Relaxed structures: Mg5La2Y

In Mg5La2Y, one Y atom in 4 was replaced by Zr or Hf. All runs used one cell of 32 atoms, in which the atoms and the lattice relaxed.

Mg5La2Y (C2/m), relaxed in PBEsol (our DFT code):
{"group": "C2/m", "cell": {"a": 7.279, "b": 7.289, "c": 8.906, "beta": 114.09}, "sites": [["La", "4i", 0.2401, 0.5, 0.4802], ["Mg", "2b", 0, 0.5, 0], ["Mg", "8j", 0.1374, 0.2501, 0.7748], ["Y", "2a", 0, 0, 0]]}

Mg5La2Y (C2/m), relaxed in HSE06 (our DFT code):
{"group": "C2/m", "cell": {"a": 7.453, "b": 7.466, "c": 8.918, "beta": 114.66}, "sites": [["La", "4i", 0.2381, 0.5, 0.4759], ["Mg", "2b", 0, 0.5, 0], ["Mg", "8j", 0.1385, 0.2503, 0.7771], ["Y", "2a", 0, 0, 0]]}

Zr substituting for Y in Mg5La2Y (C2/m), 1 in 4, relaxed in PBEsol (our DFT code):
{"group": "C2/m", "cell": {"a": 14.458, "b": 14.47, "c": 8.887, "beta": 114.01}, "sites": [["La", "4i", 0.1305, 0, 0.5204], ["La", "4i", 0.1311, 0.5, 0.5215], ["La", "8j", 0.122, 0.2497, 0.4849], ["Mg", "4g", 0, 0.2488, 0], ["Mg", "4i", 0.2488, 0, 0], ["Mg", "8j", 0.0657, 0.1213, 0.7804], ["Mg", "8j", 0.0676, 0.3746, 0.7745], ["Mg", "8j", 0.1751, 0.1215, 0.2189], ["Mg", "8j", 0.1803, 0.3749, 0.2241], ["Y", "2b", 0, 0.5, 0], ["Y", "4e", 0.25, 0.25, 0], ["Zr", "2a", 0, 0, 0]]}

Zr substituting for Y in Mg5La2Y (C2/m), 1 in 4, relaxed in r2SCAN (VASP):
{"group": "C2/m", "cell": {"a": 14.673, "b": 14.696, "c": 8.947, "beta": 114.21}, "sites": [["La", "4i", 0.1295, 0, 0.5241], ["La", "4i", 0.1298, 0.5, 0.5243], ["La", "8j", 0.1192, 0.2496, 0.4814], ["Mg", "4g", 0, 0.2488, 0], ["Mg", "4i", 0.2489, 0, 0.9999], ["Mg", "8j", 0.0666, 0.1213, 0.7848], ["Mg", "8j", 0.0687, 0.3746, 0.7788], ["Mg", "8j", 0.1746, 0.1211, 0.217], ["Mg", "8j", 0.1799, 0.375, 0.2227], ["Y", "2b", 0, 0.5, 0], ["Y", "4e", 0.25, 0.25, 0], ["Zr", "2a", 0, 0, 0]]}

Zr substituting for Y in Mg5La2Y (C2/m), 1 in 4, relaxed in HSE06 (our DFT code):
{"group": "C2/m", "cell": {"a": 14.806, "b": 14.825, "c": 8.886, "beta": 114.6}, "sites": [["La", "4i", 0.13, 0, 0.5253], ["La", "4i", 0.1303, 0.5, 0.5257], ["La", "8j", 0.1194, 0.2496, 0.4807], ["Mg", "4g", 0, 0.2487, 0], ["Mg", "4i", 0.2488, 0, 0.9997], ["Mg", "8j", 0.0662, 0.1212, 0.7836], ["Mg", "8j", 0.0684, 0.3743, 0.7777], ["Mg", "8j", 0.1746, 0.1208, 0.2178], ["Mg", "8j", 0.1803, 0.3751, 0.2238], ["Y", "2b", 0, 0.5, 0], ["Y", "4e", 0.25, 0.25, 0], ["Zr", "2a", 0, 0, 0]]}

Hf substituting for Y in Mg5La2Y (C2/m), 1 in 4, relaxed in PBEsol (our DFT code):
{"group": "C2/m", "cell": {"a": 14.455, "b": 14.446, "c": 8.894, "beta": 114.0}, "sites": [["Hf", "2a", 0, 0, 0], ["La", "4i", 0.1305, 0, 0.5192], ["La", "4i", 0.1305, 0.5, 0.5216], ["La", "8j", 0.1217, 0.2501, 0.4853], ["Mg", "4g", 0, 0.2484, 0], ["Mg", "4i", 0.2486, 0, 0.9999], ["Mg", "8j", 0.0655, 0.1208, 0.7811], ["Mg", "8j", 0.0677, 0.3747, 0.7751], ["Mg", "8j", 0.1745, 0.1211, 0.2184], ["Mg", "8j", 0.1802, 0.3749, 0.2242], ["Y", "2b", 0, 0.5, 0], ["Y", "4e", 0.25, 0.25, 0]]}

Hf substituting for Y in Mg5La2Y (C2/m), 1 in 4, relaxed in r2SCAN (VASP):
{"group": "C2/m", "cell": {"a": 14.666, "b": 14.677, "c": 8.952, "beta": 114.19}, "sites": [["Hf", "2a", 0, 0, 0], ["La", "4i", 0.1308, 0.5, 0.5246], ["La", "4i", 0.1311, 0, 0.5223], ["La", "8j", 0.1207, 0.2502, 0.4821], ["Mg", "4g", 0, 0.2484, 0], ["Mg", "4i", 0.2485, 0, 0.9997], ["Mg", "8j", 0.066, 0.1205, 0.7844], ["Mg", "8j", 0.0685, 0.3746, 0.7783], ["Mg", "8j", 0.1734, 0.1207, 0.2151], ["Mg", "8j", 0.1796, 0.375, 0.2215], ["Y", "2b", 0, 0.5, 0], ["Y", "4e", 0.25, 0.25, 0]]}

Hf substituting for Y in Mg5La2Y (C2/m), 1 in 4, relaxed in HSE06 (our DFT code):
{"group": "C2/m", "cell": {"a": 14.806, "b": 14.799, "c": 8.896, "beta": 114.58}, "sites": [["Hf", "2a", 0, 0, 0], ["La", "4i", 0.1306, 0.5, 0.5257], ["La", "4i", 0.1312, 0, 0.5232], ["La", "8j", 0.1204, 0.2502, 0.4812], ["Mg", "4g", 0, 0.2483, 0], ["Mg", "4i", 0.2486, 0, 0.9994], ["Mg", "8j", 0.0659, 0.1206, 0.783], ["Mg", "8j", 0.0683, 0.3744, 0.7775], ["Mg", "8j", 0.174, 0.1207, 0.2166], ["Mg", "8j", 0.1801, 0.3751, 0.2229], ["Y", "2b", 0, 0.5, 0], ["Y", "4e", 0.25, 0.25, 0]]}
